Relaxed structures: CdLaPd2

In CdLaPd2, a fraction x of the La atoms was replaced by Gd. Every composition used one cell of 16 atoms with 4 of these sites, and the atoms and the lattice relaxed.

CdLaPd2 (R-3m), relaxed in PBEsol (VASP):
{"group": "R-3m", "cell": {"a": 4.619, "c": 13.858}, "sites": [["Cd", "3b", 0, 0, 0.5], ["La", "3a", 0, 0, 0], ["Pd", "6c", 0, 0, 0.2134]]}

CdGdPd2 (Fm-3m), spin-polarized, relaxed in PBEsol (VASP):
{"group": "Fm-3m", "cell": {"a": 6.71}, "sites": [["Cd", "4b", 0, 0, 0.5], ["Gd", "4a", 0, 0, 0], ["Pd", "8c", 0.25, 0.25, 0.25]]}
